La4Sc2O9 (P3m1)

La4Sc2O9 was modelled from La4Y2O9 (P3m1; itself made from La2O3 by substitution) by replacing Y by Sc.

Method
Structure relaxed by PBEsol in our DFT code. Also run on that structure: the hybrid HSE06 (our DFT code). Relaxed separately: the machine-learned potential PET-OMAD-S.

Computing times, on virtual CPUs of a shared AMD EPYC server
Method | k-points | One run
PBEsol (our DFT code) | 7×7×2 | 39 s on 1 CPU
r2SCAN (our DFT code) | 7×7×2 | 78 s on 1 CPU
r2SCANh (VASP) | 4×4×1 | not given
HSE06 (our DFT code) | 4×4×1 | 82 s on 1 CPU
HSE06+BSE (VASP) | 7×7×1 | not given
PET-OMAD-S | n/a | under 1 s on 1 CPU
One run is the wall time to compute the 15-atom cell from scratch, at fixed geometry with those k-points, plus any analysis of its bands, orbitals and charges, which differs between methods. Semilocal runs correct the energies, forces and stresses of HSE06 (our DFT code) for a coarse k-mesh, and a single run's time leaves them out. The time of a method with +BSE in its name includes its semilocal bands and screening, but not the run whose gap it borrows.

A machine-learned potential finds that this structure, once disturbed, distorts and gains at least 71 meV per atom. The HSE06 k-mesh is coarse, which can put its gap about 0.05 eV off.

Structure
Trigonal, P3m1 (No. 156), with a = 3.768 Å, c = 17.485 Å
O 1b (1/3, 2/3, 0.1384), 1a (0, 0, 0.2351), 1c (2/3, 1/3, 0.0135), 1b (1/3, 2/3, 0.4571), 1a (0, 0, 0.5543), 1c (2/3, 1/3, 0.3345), 1b (1/3, 2/3, 0.7765), 1a (0, 0, 0.8794), 1c (2/3, 1/3, 0.6528)
Sc 1b (1/3, 2/3, 0.2515), 1b (1/3, 2/3, 0.5704)
La 1a (0, 0, 0.0898), 1a (0, 0, 0.4085), 1b (1/3, 2/3, 0.9115), 1a (0, 0, 0.7267)

Properties
Property | Method and value
Band gap (eV) | PBEsol gives 3.05, HSE06 gives 4.66
Formation energy (eV/atom) | PBEsol gives −3.391
Volume per atom (Å³) | PBEsol gives 14.34, PET-OMAD-S gives 14.65
Mean static permittivity | PBEsol gives 29.9
Harmonic-mean electron mass (m_e) | PBEsol gives 1.534, HSE06 gives 1.328
Harmonic-mean hole mass (m_e) | PBEsol gives 5.19, HSE06 gives 4.89

In PBEsol the gap is indirect; the valence edge is mainly O p; the conduction edge is mainly Sc d. Excitons were added by the Bethe-Salpeter equation (HSE06+BSE, in VASP), on PBEsol bands moved rigidly to the gap of HSE06. The equation's k-mesh and limited bands can put its refractive index 5% off, or 10% near the absorption edge. HSE06's gap is often 1 to 3 eV too narrow in a wide-gap crystal, and about 1 eV in a thin film, which puts the excitons too low by as much, and an index up to 15% too high. In HSE06+BSE, the mean refractive index at 589 nm is 2.23.

Stability
At 0 K, PBEsol finds it unstable against strain.